Crystal record: V12PbAs3 (Fm-3)

V12PbAs3 was built from V3Ge (Pm-3n) by replacing 75% of the Ge by As in an ordered pattern, then replacing Ge by Pb.

The geometry is from r2SCAN (VASP, 500 eV cutoff) under symmetry constraints. Values from PBEsol (GPAW), the machine-learned potential PET-MAD-S 1.6 and vdW-DF3-opt2 (Quantum ESPRESSO) follow a separate relaxation.

Computing times, on virtual CPUs of a shared AMD EPYC server
Method | k-points | One run
r2SCAN (VASP) | 7×7×7 | not given
r2SCAN (GPAW) | 7×7×7 | 13 min on 8 CPUs
PBEsol (GPAW) | 7×7×7 | 7.2 min on 8 CPUs
vdW-DF3-opt2 (Quantum ESPRESSO) | 7×7×7 | not given
PET-MAD-S 1.6 | n/a | under 1 s on 1 CPU
PBEsol+DMFT (w2dynamics) | 6×6×6 | not given
One run is the wall time to compute the 16-atom cell from scratch, at fixed geometry with those k-points, plus any analysis of its bands, orbitals and charges, which differs between methods. DMFT's k-points and times are for primitive cells, which can have fewer atoms, and one run covers its bands and all the iterations of its loop.

vdW-DF3-opt2 is a nonlocal van der Waals functional of the third generation, whose exchange and kernel were fitted together to molecular dimers. The density of states is a broadened average over interpolated bands, and can be 20% or more from the value at the Fermi level itself.

Formation energy (eV/atom): r2SCAN gives −0.337, PBEsol gives −0.328, PET-MAD-S 1.6 gives −0.341, vdW-DF3-opt2 gives −0.268
Volume per atom (Å³): r2SCAN gives 13.69, PBEsol gives 13.48, PET-MAD-S 1.6 gives 13.61, vdW-DF3-opt2 gives 13.61
Bulk modulus (GPa): PET-MAD-S 1.6 gives 187
Density of states within 0.4 eV of E_F (states/eV per atom): r2SCAN gives 0.80, PBEsol gives 0.89, vdW-DF3-opt2 gives 0.90

It has no band gap in r2SCAN, and the states at the Fermi level are mainly V d. Dynamical mean-field theory (PBEsol+DMFT in w2dynamics; U = 4.9 eV and J = 0.64 eV on V d; a static U of 2 eV on As p) describes the paramagnet at 600 K. Such results depend on U and J, and some true Mott insulators stay metals. The paramagnet is a Fermi liquid. It has a mass enhancement of 1.3 and no large unscreened d moment.

At 0 K, PET-MAD-S 1.6 finds no imaginary vibration at the zone centre.

data_V12PbAs3
_symmetry_space_group_name_H-M 'Fm-3'
_symmetry_Int_Tables_number 202
_cell_length_a 9.569
_cell_length_b 9.569
_cell_length_c 9.569
_cell_angle_alpha 90
_cell_angle_beta 90
_cell_angle_gamma 90
loop_
_atom_site_label
_atom_site_fract_x
_atom_site_fract_y
_atom_site_fract_z
V1 0 0.2578 0.1286
As1 0.25 0.25 0.25
As2 0 0 0.5
Pb1 0 0 0